Relaxed structures: SrMg2Sb2

Biaxial strain was applied to SrMg2Sb2 in the (0001) plane. Positive strain is tensile. The atoms and the rest of the lattice relaxed, so that the only stress is the imposed one.

SrMg2Sb2 (P-3m1), relaxed in WC (Quantum ESPRESSO):
{"group": "P-3m1", "cell": {"a": 4.7, "c": 7.754}, "sites": [["Mg", "2d", "1/3", "2/3", 0.6286], ["Sb", "2d", "1/3", "2/3", 0.2539], ["Sr", "1a", 0, 0, 0]]}

SrMg2Sb2 (P-3m1), -2% biaxial strain in the (0001) plane, relaxed in PBEsol (VASP):
{"group": "P-3m1", "cell": {"a": 4.608, "c": 7.861}, "sites": [["Mg", "2d", "1/3", "2/3", 0.6251], ["Sb", "2d", "1/3", "2/3", 0.2546], ["Sr", "1a", 0, 0, 0]]}

SrMg2Sb2 (P-3m1), -2% biaxial strain in the (0001) plane, relaxed in r2SCAN (VASP):
{"group": "P-3m1", "cell": {"a": 4.63, "c": 7.961}, "sites": [["Mg", "2d", "1/3", "2/3", 0.6247], ["Sb", "2d", "1/3", "2/3", 0.2588], ["Sr", "1a", 0, 0, 0]]}

SrMg2Sb2 (P-3m1), -1% biaxial strain in the (0001) plane, relaxed in PBEsol (VASP):
{"group": "P-3m1", "cell": {"a": 4.655, "c": 7.809}, "sites": [["Mg", "2d", "1/3", "2/3", 0.6267], ["Sb", "2d", "1/3", "2/3", 0.2544], ["Sr", "1a", 0, 0, 0]]}

SrMg2Sb2 (P-3m1), -1% biaxial strain in the (0001) plane, relaxed in r2SCAN (VASP):
{"group": "P-3m1", "cell": {"a": 4.677, "c": 7.915}, "sites": [["Mg", "2d", "1/3", "2/3", 0.626], ["Sb", "2d", "1/3", "2/3", 0.2586], ["Sr", "1a", 0, 0, 0]]}

SrMg2Sb2 (P-3m1), +1% biaxial strain in the (0001) plane, relaxed in PBEsol (VASP):
{"group": "P-3m1", "cell": {"a": 4.749, "c": 7.706}, "sites": [["Mg", "2d", "1/3", "2/3", 0.6299], ["Sb", "2d", "1/3", "2/3", 0.2536], ["Sr", "1a", 0, 0, 0]]}

SrMg2Sb2 (P-3m1), +1% biaxial strain in the (0001) plane, relaxed in r2SCAN (VASP):
{"group": "P-3m1", "cell": {"a": 4.772, "c": 7.823}, "sites": [["Mg", "2d", "1/3", "2/3", 0.6286], ["Sb", "2d", "1/3", "2/3", 0.258], ["Sr", "1a", 0, 0, 0]]}

SrMg2Sb2 (P-3m1), +2% biaxial strain in the (0001) plane, relaxed in PBEsol (VASP):
{"group": "P-3m1", "cell": {"a": 4.796, "c": 7.654}, "sites": [["Mg", "2d", "1/3", "2/3", 0.6314], ["Sb", "2d", "1/3", "2/3", 0.2532], ["Sr", "1a", 0, 0, 0]]}

SrMg2Sb2 (P-3m1), +2% biaxial strain in the (0001) plane, relaxed in WC (Quantum ESPRESSO):
{"group": "P-3m1", "cell": {"a": 4.794, "c": 7.651}, "sites": [["Mg", "2d", "1/3", "2/3", 0.6315], ["Sb", "2d", "1/3", "2/3", 0.253], ["Sr", "1a", 0, 0, 0]]}

SrMg2Sb2 (P-3m1), +2% biaxial strain in the (0001) plane, relaxed in r2SCAN (VASP):
{"group": "P-3m1", "cell": {"a": 4.819, "c": 7.778}, "sites": [["Mg", "2d", "1/3", "2/3", 0.6296], ["Sb", "2d", "1/3", "2/3", 0.2576], ["Sr", "1a", 0, 0, 0]]}

SrMg2Sb2 (P-3m1), +2% biaxial strain in the (0001) plane, other dimensions held, relaxed in PBEsol (VASP):
{"group": "P-3m1", "cell": {"a": 4.796, "c": 7.758}, "sites": [["Mg", "2d", "1/3", "2/3", 0.63], ["Sb", "2d", "1/3", "2/3", 0.2546], ["Sr", "1a", 0, 0, 0]]}

SrMg2Sb2 (P-3m1), +2% biaxial strain in the (0001) plane, other dimensions held, relaxed in r2SCAN (VASP):
{"group": "P-3m1", "cell": {"a": 4.819, "c": 7.869}, "sites": [["Mg", "2d", "1/3", "2/3", 0.6285], ["Sb", "2d", "1/3", "2/3", 0.2588], ["Sr", "1a", 0, 0, 0]]}
